CsLiTeSe (P3m1)

This crystal was derived from CsRbTeSe (P3m1) by replacing Rb by Li.

How was it computed?
Structure relaxed by HSE06 in the program VASP. Relaxed separately: r2SCAN (VASP) and the machine-learned potential PET-OMat-S.

Computing times, on virtual CPUs of a shared AMD EPYC server
Method | k-points | One run
HSE06 (VASP) | 3×3×3 | not given
r2SCAN (VASP) | 6×6×5 | not given
rSCAN (GPAW) | 6×6×5 | 89 s on 2 CPUs
MS1 (VASP) | 6×6×5 | not given
sX-LDA (VASP) | 3×3×3 | not given
PET-OMat-S | n/a | under 1 s on 1 CPU
One run is the wall time to compute the 4-atom cell from scratch, at fixed geometry with those k-points, plus any analysis of its bands, orbitals and charges, which differs between methods. Semilocal runs correct the energies, forces and stresses of HSE06 (VASP) and sX-LDA (VASP) for a coarse k-mesh, and a single run's time leaves them out.

The cell's proportions changed by 38% as it relaxed. A machine-learned potential finds that this structure, once disturbed, distorts and gains at least 83 meV per atom. Spin-orbit coupling is left out of the properties listed below, though the crystal holds Te. The HSE06 k-mesh is coarse, which can put its gap about 0.05 eV off.

Where are the atoms?
Trigonal, P3m1 (No. 156), with a = 4.838 Å, c = 7.294 Å
Se 1a (0, 0, 0.295)
Li 1c (2/3, 1/3, 0.481)
Te 1a (0, 0, 0.645)
Cs 1b (1/3, 2/3, 0.997)

Cs has 3 Se at 3.54 and 3 Te at 3.79 Å; Li has 3 Se at 3.11 and 3 Te at 3.04 Å.

What does the calculation predict?
Band gap (eV): HSE06 gives 1.03, r2SCAN gives 0.41
Formation energy (eV/atom): HSE06 gives −0.856, r2SCAN gives −0.907, PET-OMat-S gives −0.757
Volume per atom (Å³): HSE06 gives 36.96, r2SCAN gives 36.82, PET-OMat-S gives 37.61
Harmonic-mean electron mass (m_e): HSE06 gives 0.380, r2SCAN gives 0.398
Harmonic-mean hole mass (m_e): HSE06 gives 1.15, r2SCAN gives 1.17

In HSE06 the gap is indirect; the valence edge is mainly Te p and Se p. PBEsol in the program Quantum ESPRESSO disagrees on the band gap, giving 0.00 eV. Local-orbital PBEsol+D3(BJ) in the program SIESTA disagrees on the band gap, giving 0.07 eV.

What is known of its stability?
At 0 K, PET-OMat-S finds it unstable, with imaginary vibration at the zone centre (down to 61i cm⁻¹).